Relaxed structures: TiNb6In

Hydrostatic pressure was applied to TiNb6In. The atoms and the lattice relaxed at each pressure.

TiNb6In (Amm2), at 1.5 GPa, relaxed in r2SCAN (VASP):
{"group": "Amm2", "cell": {"a": 3.361, "b": 9.271, "c": 9.292}, "sites": [["In", "2b", 0.5, 0, 0.2476], ["Nb", "2a", 0, 0, 0.5106], ["Nb", "2b", 0.5, 0, 0.7549], ["Nb", "4d", 0, 0.2371, 0.7525], ["Nb", "4e", 0.5, 0.2475, 0.502], ["Ti", "2a", 0, 0, 0.9901]]}

TiNb6In (Amm2), at 1.5 GPa, relaxed in PBEsol (VASP):
{"group": "Amm2", "cell": {"a": 3.331, "b": 9.201, "c": 9.172}, "sites": [["In", "2b", 0.5, 0, 0.2474], ["Nb", "2a", 0, 0, 0.5113], ["Nb", "2b", 0.5, 0, 0.7546], ["Nb", "4d", 0, 0.238, 0.7525], ["Nb", "4e", 0.5, 0.2484, 0.5021], ["Ti", "2a", 0, 0, 0.9896]]}

TiNb6In (Amm2), at 3 GPa, relaxed in r2SCAN (VASP):
{"group": "Amm2", "cell": {"a": 3.353, "b": 9.242, "c": 9.26}, "sites": [["In", "2b", 0.5, 0, 0.2475], ["Nb", "2a", 0, 0, 0.5105], ["Nb", "2b", 0.5, 0, 0.7549], ["Nb", "4d", 0, 0.2373, 0.7525], ["Nb", "4e", 0.5, 0.2477, 0.502], ["Ti", "2a", 0, 0, 0.9903]]}

TiNb6In (Amm2), at 3 GPa, relaxed in PBEsol (VASP):
{"group": "Amm2", "cell": {"a": 3.323, "b": 9.174, "c": 9.141}, "sites": [["In", "2b", 0.5, 0, 0.2473], ["Nb", "2a", 0, 0, 0.5112], ["Nb", "2b", 0.5, 0, 0.7546], ["Nb", "4d", 0, 0.2382, 0.7525], ["Nb", "4e", 0.5, 0.2486, 0.5021], ["Ti", "2a", 0, 0, 0.9897]]}

TiNb6In (Amm2), at 4.5 GPa, relaxed in r2SCAN (VASP):
{"group": "Amm2", "cell": {"a": 3.344, "b": 9.214, "c": 9.23}, "sites": [["In", "2b", 0.5, 0, 0.2474], ["Nb", "2a", 0, 0, 0.5103], ["Nb", "2b", 0.5, 0, 0.7549], ["Nb", "4d", 0, 0.2375, 0.7525], ["Nb", "4e", 0.5, 0.2479, 0.502], ["Ti", "2a", 0, 0, 0.9905]]}

TiNb6In (Amm2), at 4.5 GPa, relaxed in PBEsol (VASP):
{"group": "Amm2", "cell": {"a": 3.314, "b": 9.148, "c": 9.111}, "sites": [["In", "2b", 0.5, 0, 0.2472], ["Nb", "2a", 0, 0, 0.5111], ["Nb", "2b", 0.5, 0, 0.7546], ["Nb", "4d", 0, 0.2384, 0.7525], ["Nb", "4e", 0.5, 0.2488, 0.5022], ["Ti", "2a", 0, 0, 0.9899]]}

TiNb6In (Amm2), at 6 GPa, relaxed in r2SCAN (VASP):
{"group": "Amm2", "cell": {"a": 3.336, "b": 9.187, "c": 9.201}, "sites": [["In", "2b", 0.5, 0, 0.2473], ["Nb", "2a", 0, 0, 0.5102], ["Nb", "2b", 0.5, 0, 0.755], ["Nb", "4d", 0, 0.2377, 0.7525], ["Nb", "4e", 0.5, 0.248, 0.502], ["Ti", "2a", 0, 0, 0.9907]]}

TiNb6In (Amm2), at 6 GPa, relaxed in PBEsol (VASP):
{"group": "Amm2", "cell": {"a": 3.307, "b": 9.123, "c": 9.083}, "sites": [["In", "2b", 0.5, 0, 0.2471], ["Nb", "2a", 0, 0, 0.511], ["Nb", "2b", 0.5, 0, 0.7547], ["Nb", "4d", 0, 0.2386, 0.7525], ["Nb", "4e", 0.5, 0.249, 0.5022], ["Ti", "2a", 0, 0, 0.99]]}
